Relaxed structures: Cd2Zn3SSe4

One point defect at a time was put into Cd2Zn3SSe4: Se-on-S antisite; Se vacancy (next to 1 Cd and 3 Zn); Zn-on-Cd antisite. The perfect cell has 40 atoms. Its lattice was held, and the atoms relaxed.

Cd2Zn3SSe4 (C2), relaxed in PBEsol:
{"group": "C2", "cell": {"a": 12.838, "b": 5.768, "c": 9.046, "beta": 134.71}, "sites": [["Cd", "4c", 0.1962, 0.9898, 0.604], ["S", "2b", 0, 0.7163, 0.5], ["Se", "4c", 0.0844, 0.251, 0.2841], ["Se", "4c", 0.1947, 0.7664, 0.0843], ["Zn", "2a", 0, 0.0016, 0], ["Zn", "4c", 0.1015, 0.5089, 0.7971]]}

Cd2Zn3SSe4 (C2), relaxed in r2SCAN+D3(BJ):
{"group": "C2", "cell": {"a": 12.848, "b": 5.781, "c": 9.049, "beta": 134.62}, "sites": [["Cd", "4c", 0.1962, 0.9899, 0.6045], ["S", "2b", 0, 0.7145, 0.5], ["Se", "4c", 0.0841, 0.251, 0.2839], ["Se", "4c", 0.1943, 0.7673, 0.0836], ["Zn", "2a", 0, 0.0021, 0], ["Zn", "4c", 0.1017, 0.5085, 0.7977]]}

A neutral Se-on-S antisite in Cd2Zn3SSe4 (C2), 40-atom cell, relaxed in HSE06:
{"group": "C2", "cell": {"a": 18.306, "b": 11.666, "c": 12.991, "beta": 134.74}, "sites": [["Cd", "4c", 0.0504, 0.5044, 0.6948], ["Cd", "4c", 0.052, 0.2549, 0.1961], ["Cd", "4c", 0.0525, 0.0056, 0.6972], ["Cd", "4c", 0.0534, 0.7502, 0.2018], ["S", "2a", 0, 0.391, 0], ["S", "2b", 0, 0.1408, 0.5], ["S", "2b", 0, 0.6409, 0.5], ["Se", "2a", 0, 0.8912, 0], ["Se", "4c", 0.1067, 0.8748, 0.415], ["Se", "4c", 0.1082, 0.1265, 0.9146], ["Se", "4c", 0.1083, 0.6231, 0.9148], ["Se", "4c", 0.1085, 0.374, 0.4154], ["Se", "4c", 0.2055, 0.367, 0.8028], ["Se", "4c", 0.2074, 0.8673, 0.8056], ["Se", "4c", 0.2087, 0.6153, 0.3063], ["Se", "4c", 0.2089, 0.1188, 0.3071], ["Zn", "4c", 0.1478, 0.7468, 0.6013], ["Zn", "4c", 0.1483, 0.2452, 0.6007], ["Zn", "4c", 0.1485, 0.4953, 0.1012], ["Zn", "4c", 0.1547, 0.0002, 0.1057], ["Zn", "4c", 0.249, 0.9981, 0.4988], ["Zn", "4c", 0.2495, 0.7503, 0.0004]]}

A neutral Se-on-S antisite in Cd2Zn3SSe4 (C2), 40-atom cell, relaxed in PBEsol:
{"group": "C2", "cell": {"a": 18.092, "b": 11.535, "c": 12.838, "beta": 134.71}, "sites": [["Cd", "4c", 0.0503, 0.5045, 0.6944], ["Cd", "4c", 0.052, 0.255, 0.1957], ["Cd", "4c", 0.0527, 0.0058, 0.697], ["Cd", "4c", 0.0534, 0.7501, 0.2016], ["S", "2a", 0, 0.392, 0], ["S", "2b", 0, 0.1418, 0.5], ["S", "2b", 0, 0.6419, 0.5], ["Se", "2a", 0, 0.8922, 0], ["Se", "4c", 0.1069, 0.8748, 0.4155], ["Se", "4c", 0.1086, 0.1265, 0.9153], ["Se", "4c", 0.1088, 0.623, 0.9156], ["Se", "4c", 0.1089, 0.3739, 0.4161], ["Se", "4c", 0.2058, 0.3666, 0.8028], ["Se", "4c", 0.2078, 0.8669, 0.8059], ["Se", "4c", 0.2092, 0.6148, 0.3067], ["Se", "4c", 0.2093, 0.1186, 0.3076], ["Zn", "4c", 0.1478, 0.7467, 0.6014], ["Zn", "4c", 0.1484, 0.245, 0.6008], ["Zn", "4c", 0.1486, 0.4951, 0.1013], ["Zn", "4c", 0.1551, 0.0002, 0.1061], ["Zn", "4c", 0.2488, 0.9981, 0.4986], ["Zn", "4c", 0.2495, 0.7504, 0.0004]]}

A neutral Se-on-S antisite in Cd2Zn3SSe4 (C2), 40-atom cell, relaxed in r2SCAN:
{"group": "C2", "cell": {"a": 18.201, "b": 11.622, "c": 12.921, "beta": 134.65}, "sites": [["Cd", "4c", 0.0505, 0.5045, 0.6946], ["Cd", "4c", 0.0523, 0.2549, 0.1959], ["Cd", "4c", 0.0529, 0.0058, 0.6971], ["Cd", "4c", 0.0536, 0.7501, 0.2017], ["S", "2a", 0, 0.3926, 0], ["S", "2b", 0, 0.1425, 0.5], ["S", "2b", 0, 0.6425, 0.5], ["Se", "2a", 0, 0.8926, 0], ["Se", "4c", 0.1071, 0.8748, 0.4159], ["Se", "4c", 0.1088, 0.1265, 0.9157], ["Se", "4c", 0.109, 0.623, 0.9159], ["Se", "4c", 0.1091, 0.3739, 0.4164], ["Se", "4c", 0.2061, 0.3664, 0.8033], ["Se", "4c", 0.2081, 0.8666, 0.8062], ["Se", "4c", 0.2095, 0.6146, 0.3069], ["Se", "4c", 0.2097, 0.1181, 0.3079], ["Zn", "4c", 0.148, 0.7469, 0.6016], ["Zn", "4c", 0.1486, 0.2453, 0.601], ["Zn", "4c", 0.1488, 0.4953, 0.1015], ["Zn", "4c", 0.1551, 0.0002, 0.1062], ["Zn", "4c", 0.2489, 0.9979, 0.4987], ["Zn", "4c", 0.2495, 0.7501, 0.0004]]}

A neutral Se-on-S antisite in Cd2Zn3SSe4 (C2), 40-atom cell, relaxed in r2SCAN+D3(BJ):
{"group": "C2", "cell": {"a": 18.097, "b": 11.561, "c": 12.848, "beta": 134.62}, "sites": [["Cd", "4c", 0.0504, 0.5045, 0.6944], ["Cd", "4c", 0.0523, 0.2549, 0.1957], ["Cd", "4c", 0.0529, 0.0059, 0.6971], ["Cd", "4c", 0.0536, 0.75, 0.2016], ["S", "2a", 0, 0.3929, 0], ["S", "2b", 0, 0.1427, 0.5], ["S", "2b", 0, 0.6427, 0.5], ["Se", "2a", 0, 0.8929, 0], ["Se", "4c", 0.107, 0.8748, 0.4158], ["Se", "4c", 0.1088, 0.1265, 0.9157], ["Se", "4c", 0.109, 0.6229, 0.9159], ["Se", "4c", 0.1091, 0.3738, 0.4164], ["Se", "4c", 0.2061, 0.3663, 0.8033], ["Se", "4c", 0.2081, 0.8665, 0.8062], ["Se", "4c", 0.2095, 0.6145, 0.307], ["Se", "4c", 0.2097, 0.1181, 0.3079], ["Zn", "4c", 0.1481, 0.7469, 0.6016], ["Zn", "4c", 0.1487, 0.2453, 0.601], ["Zn", "4c", 0.149, 0.4952, 0.1015], ["Zn", "4c", 0.1552, 0.0002, 0.1062], ["Zn", "4c", 0.2488, 0.9979, 0.4986], ["Zn", "4c", 0.2495, 0.7502, 0.0004]]}

A neutral Se vacancy (next to 1 Cd and 3 Zn) in Cd2Zn3SSe4 (C2), 40-atom cell, relaxed in HSE06:
39
Lattice="6.4752 5.833 6.4694 6.4752 -5.833 6.4694 6.5276 -5.833 -6.5217" pbc="T T T"
Zn 7.93 -3.255 -3.535
S 9.744 -7.379 -3.233
Cd 8.549 -5.253 -1.783
Se 11.12 -4.496 -0.833
Se 4.7 -1.503 -0.776
Zn 12.976 -5.917 0.011
Zn 6.443 -2.669 0.37
Se 8.378 -7.078 0.481
Se 8.457 -1.437 0.753
Cd 10.396 -8.642 1.228
Cd 10.498 -3.099 1.267
Cd 3.926 -0.075 1.351
Se 12.476 -1.395 1.874
Se 5.96 1.578 1.924
Se 12.57 -7.362 2.031
Se 5.925 -4.319 2.025
Zn 7.875 -5.834 2.54
Zn 14.398 -2.851 2.619
Zn 7.8 0.095 2.62
S 9.791 -4.601 3.211
S 9.74 1.353 3.151
Zn 11.344 -0.216 3.634
Zn 11.741 -5.826 3.766
Zn 5.104 -2.803 3.877
Zn 5.208 2.927 3.903
Se 13.563 -4.286 4.465
Se 7.06 -1.374 4.485
Cd 15.581 -5.909 5.024
Cd 9.063 -3.012 5.085
Cd 9.058 2.819 5.145
Se 17.625 -4.361 5.685
Se 11.139 -1.442 5.701
Zn 6.513 -5.789 6.418
Zn 13.077 -2.854 6.439
Se 8.347 -4.379 7.21
Se 8.293 1.434 7.236
Cd 10.348 -0.091 7.852
S 9.748 -1.705 9.729
Se 13.564 -1.376 10.932

A neutral Se vacancy (next to 1 Cd and 3 Zn) in Cd2Zn3SSe4 (C2), 40-atom cell, relaxed in PBEsol (doubtful: this method may have relaxed the cell to another structure than the given one):
39
Lattice="6.401 5.7677 6.3917 6.401 -5.7677 6.3917 6.4559 -5.7677 -6.4465" pbc="T T T"
S 9.599 -7.234 -3.109
Cd 8.306 -4.988 -1.545
Se 10.958 -4.45 -0.815
Se 4.732 -1.561 -0.768
Zn 6.611 -2.99 -0.114
Zn 12.832 -5.831 -0.008
Se 8.271 -6.983 0.493
Se 8.335 -1.479 0.722
Cd 10.268 -8.567 1.18
Cd 10.385 -3.047 1.292
Cd 3.943 -0.167 1.349
Se 5.895 -4.219 1.909
Se 12.35 -1.367 1.882
Se 5.892 1.558 1.905
Se 12.403 -7.249 1.998
Zn 7.739 -5.752 2.532
Zn 14.257 -2.802 2.614
Zn 7.694 0.052 2.554
Zn 14.231 -8.796 2.81
S 9.602 1.322 3.078
S 9.658 -4.56 3.208
Zn 11.157 -0.241 3.603
Zn 5.043 -2.735 3.747
Zn 11.573 -5.769 3.774
Zn 5.159 2.877 3.873
Se 13.402 -4.241 4.416
Se 6.977 -1.36 4.433
Cd 15.413 -5.834 5.012
Cd 8.937 -2.999 5.076
Cd 8.985 2.798 5.065
Se 17.46 -4.29 5.559
Se 10.995 -1.437 5.66
Zn 6.424 -5.722 6.369
Zn 12.926 -2.824 6.361
Se 8.266 -4.371 7.214
Se 8.188 1.441 7.156
Cd 10.256 -0.041 7.78
S 9.654 -1.674 9.631
Se 13.401 -1.358 10.826

A neutral Se vacancy (next to 1 Cd and 3 Zn) in Cd2Zn3SSe4 (C2), 40-atom cell, relaxed in r2SCAN:
39
Lattice="6.4421 5.811 6.4278 6.4421 -5.811 6.4278 6.5072 -5.811 -6.4928" pbc="T T T"
Zn 7.886 -3.243 -3.521
S 9.701 -7.353 -3.204
Cd 8.457 -5.208 -1.782
Se 11.064 -4.495 -0.852
Se 4.693 -1.501 -0.781
Zn 12.917 -5.893 -0.003
Zn 6.425 -2.663 0.355
Se 8.333 -7.038 0.464
Se 8.424 -1.436 0.747
Cd 10.349 -8.6 1.206
Cd 10.466 -3.096 1.253
Cd 3.918 -0.08 1.35
Se 12.437 -1.383 1.849
Se 5.948 1.58 1.908
Se 12.528 -7.331 2.009
Se 5.904 -4.297 2.01
Zn 7.835 -5.814 2.52
Zn 14.339 -2.837 2.596
Zn 7.771 0.094 2.597
S 9.705 1.338 3.117
S 9.748 -4.605 3.188
Zn 11.31 -0.21 3.597
Zn 11.694 -5.807 3.736
Zn 5.08 -2.787 3.848
Zn 5.184 2.906 3.881
Se 13.495 -4.262 4.428
Se 7.021 -1.36 4.452
Cd 15.51 -5.89 4.975
Cd 9.021 -2.998 5.043
Cd 9.014 2.805 5.105
Se 17.557 -4.344 5.629
Se 11.097 -1.429 5.652
Zn 6.485 -5.764 6.375
Zn 13.016 -2.838 6.39
Se 8.304 -4.361 7.172
Se 8.239 1.43 7.197
Cd 10.296 -0.094 7.807
S 9.695 -1.726 9.666
Se 13.487 -1.368 10.857

A neutral Se vacancy (next to 1 Cd and 3 Zn) in Cd2Zn3SSe4 (C2), 40-atom cell, relaxed in r2SCAN+D3(BJ):
39
Lattice="6.4067 5.7807 6.39 6.4067 -5.7807 6.39 6.4741 -5.7807 -6.4574" pbc="T T T"
Zn 7.812 -3.22 -3.501
S 9.644 -7.299 -3.17
Cd 8.36 -5.179 -1.75
Se 10.982 -4.487 -0.851
Se 4.671 -1.5 -0.78
Zn 12.842 -5.863 -0.01
Zn 6.413 -2.69 0.303
Se 8.288 -6.994 0.457
Se 8.384 -1.439 0.735
Cd 10.29 -8.555 1.189
Cd 10.421 -3.08 1.25
Cd 3.906 -0.087 1.345
Se 12.379 -1.371 1.836
Se 5.924 1.57 1.897
Se 12.459 -7.293 1.996
Se 5.867 -4.273 1.991
Zn 7.784 -5.78 2.507
Zn 14.267 -2.818 2.578
Zn 7.743 0.088 2.575
S 9.667 1.334 3.092
S 16.102 -7.515 3.153
S 9.692 -4.581 3.174
Zn 11.306 -0.167 3.588
Zn 11.628 -5.777 3.718
Zn 5.053 -2.763 3.819
Zn 5.149 2.879 3.863
Se 13.422 -4.239 4.401
Se 6.988 -1.35 4.423
Cd 15.428 -5.86 4.941
Cd 8.98 -2.975 5.019
Cd 8.964 2.787 5.068
Se 17.466 -4.32 5.585
Se 11.046 -1.41 5.617
Zn 6.456 -5.732 6.336
Zn 12.944 -2.823 6.354
Se 8.264 -4.334 7.14
Se 8.189 1.423 7.154
Cd 10.233 -0.1 7.768
Se 13.406 -1.365 10.792

A neutral Zn-on-Cd antisite in Cd2Zn3SSe4 (C2), 40-atom cell, relaxed in HSE06:
40
Lattice="6.4752 5.833 6.4694 6.4752 -5.833 6.4694 6.5276 -5.833 -6.5217" pbc="T T T"
S 9.722 -7.377 -3.175
Se 7.173 -4.376 -1.976
Zn 9.092 -5.896 -1.407
Se 11.05 -4.463 -0.826
Se 4.669 -1.475 -0.739
Zn 12.972 -5.824 -0.037
Zn 6.529 -2.944 -0.034
Se 8.384 -7.197 0.599
Se 8.357 -1.46 0.712
Cd 10.402 -8.775 1.305
Cd 10.415 -3.014 1.301
Cd 3.937 -0.058 1.382
Se 12.423 -1.378 1.906
Se 5.969 1.566 1.942
Se 12.454 -7.221 1.955
Se 5.911 -4.264 1.974
Zn 14.326 -8.741 2.598
Zn 7.797 -5.781 2.571
Zn 14.312 -2.826 2.607
Zn 7.834 0.057 2.605
S 9.733 -4.576 3.21
S 9.765 1.292 3.201
Zn 11.664 -5.795 3.829
Zn 11.698 0.051 3.805
Zn 5.144 2.931 3.845
Zn 5.14 -2.822 3.862
Se 13.535 -4.28 4.463
Se 7.043 -1.352 4.493
Cd 15.556 -5.893 5.063
Cd 9.057 -2.977 5.085
Cd 9.057 2.859 5.095
Se 17.627 -4.365 5.677
Se 11.121 -1.441 5.702
Zn 6.479 -5.829 6.448
Zn 12.998 -2.868 6.428
Se 8.333 -4.386 7.199
Se 8.295 1.487 7.222
Cd 10.371 -0.049 7.819
S 9.711 -1.649 9.702
Se 13.501 -1.385 10.93

A neutral Zn-on-Cd antisite in Cd2Zn3SSe4 (C2), 40-atom cell, relaxed in PBEsol:
40
Lattice="6.401 5.7677 6.3917 6.401 -5.7677 6.3917 6.4559 -5.7677 -6.4465" pbc="T T T"
S 9.611 -7.298 -3.135
Se 7.094 -4.329 -1.955
Zn 8.989 -5.832 -1.397
Se 10.926 -4.417 -0.824
Se 4.624 -1.46 -0.735
Zn 12.824 -5.758 -0.037
Zn 6.459 -2.915 -0.037
Se 8.285 -7.11 0.589
Se 8.259 -1.444 0.706
Cd 10.282 -8.675 1.291
Cd 10.299 -2.984 1.287
Cd 3.897 -0.061 1.37
Se 12.319 -7.138 1.932
Se 12.287 -1.359 1.879
Se 5.909 1.554 1.919
Se 5.846 -4.21 1.952
Zn 7.705 -5.715 2.538
Zn 14.164 -8.644 2.566
Zn 14.153 -2.79 2.575
Zn 7.746 0.059 2.575
S 9.622 -4.537 3.169
S 9.657 1.269 3.161
Zn 11.533 -5.729 3.782
Zn 5.08 -2.784 3.814
Zn 11.568 0.054 3.755
Zn 5.085 2.896 3.8
Se 13.377 -4.228 4.405
Se 6.959 -1.331 4.439
Cd 15.38 -5.828 4.994
Cd 8.954 -2.946 5.017
Cd 8.954 2.826 5.028
Se 17.433 -4.314 5.602
Se 10.999 -1.423 5.627
Zn 12.852 -2.835 6.35
Zn 6.405 -5.764 6.368
Se 8.235 -4.337 7.116
Se 8.193 1.473 7.14
Cd 10.252 -0.049 7.729
S 9.6 -1.642 9.585
Se 13.341 -1.367 10.795

A neutral Zn-on-Cd antisite in Cd2Zn3SSe4 (C2), 40-atom cell, relaxed in r2SCAN:
40
Lattice="6.4421 5.811 6.4278 6.4421 -5.811 6.4278 6.5072 -5.811 -6.4928" pbc="T T T"
S 9.68 -7.357 -3.157
Se 7.146 -4.359 -1.971
Zn 9.053 -5.874 -1.411
Se 11.006 -4.452 -0.841
Se 4.661 -1.472 -0.745
Zn 12.916 -5.8 -0.047
Zn 6.507 -2.934 -0.041
Se 8.342 -7.161 0.585
Se 8.317 -1.455 0.707
Cd 10.356 -8.739 1.29
Cd 10.375 -3.008 1.287
Cd 3.927 -0.061 1.377
Se 12.411 -7.19 1.935
Se 12.377 -1.365 1.882
Se 5.955 1.57 1.925
Se 5.89 -4.237 1.959
Zn 7.756 -5.759 2.548
Zn 14.263 -8.713 2.571
Zn 14.248 -2.812 2.582
Zn 7.799 0.057 2.584
S 9.689 -4.579 3.183
S 9.725 1.271 3.174
Zn 11.616 -5.776 3.797
Zn 5.115 -2.806 3.837
Zn 11.652 0.052 3.771
Zn 5.121 2.915 3.819
Se 13.465 -4.256 4.424
Se 7.001 -1.337 4.462
Cd 15.484 -5.872 5.014
Cd 9.011 -2.967 5.042
Cd 9.011 2.848 5.053
Se 17.555 -4.346 5.623
Se 11.075 -1.433 5.653
Zn 6.446 -5.804 6.404
Zn 12.939 -2.852 6.379
Se 8.287 -4.371 7.156
Se 8.243 1.486 7.182
Cd 10.321 -0.048 7.771
S 9.662 -1.662 9.639
Se 13.424 -1.374 10.854

A neutral Zn-on-Cd antisite in Cd2Zn3SSe4 (C2), 40-atom cell, relaxed in r2SCAN+D3(BJ):
40
Lattice="6.4067 5.7807 6.39 6.4067 -5.7807 6.39 6.4741 -5.7807 -6.4574" pbc="T T T"
S 9.629 -7.319 -3.14
Se 7.109 -4.337 -1.962
Zn 9.005 -5.843 -1.406
Se 10.947 -4.43 -0.839
Se 4.637 -1.465 -0.742
Zn 12.848 -5.77 -0.048
Zn 6.474 -2.921 -0.043
Se 8.297 -7.121 0.58
Se 8.274 -1.448 0.702
Cd 10.299 -8.692 1.282
Cd 10.322 -2.993 1.28
Cd 3.908 -0.062 1.37
Se 12.345 -7.152 1.922
Se 5.857 -4.213 1.948
Se 12.311 -1.357 1.868
Se 5.925 1.563 1.913
Zn 7.711 -5.729 2.531
Zn 14.185 -8.668 2.552
Zn 14.172 -2.796 2.564
Zn 7.757 0.057 2.567
S 9.637 -4.559 3.163
S 9.674 1.263 3.154
Zn 11.591 0.053 3.748
Zn 11.555 -5.746 3.775
Zn 5.087 -2.789 3.814
Zn 5.094 2.899 3.798
Se 13.392 -4.232 4.396
Se 6.963 -1.328 4.436
Cd 15.4 -5.841 4.981
Cd 8.962 -2.952 5.009
Cd 8.962 2.833 5.021
Se 17.461 -4.322 5.587
Se 11.014 -1.425 5.618
Zn 12.869 -2.836 6.34
Zn 6.411 -5.774 6.365
Se 8.243 -4.349 7.114
Se 8.197 1.479 7.141
Cd 10.264 -0.048 7.727
S 9.609 -1.656 9.582
Se 13.35 -1.367 10.789
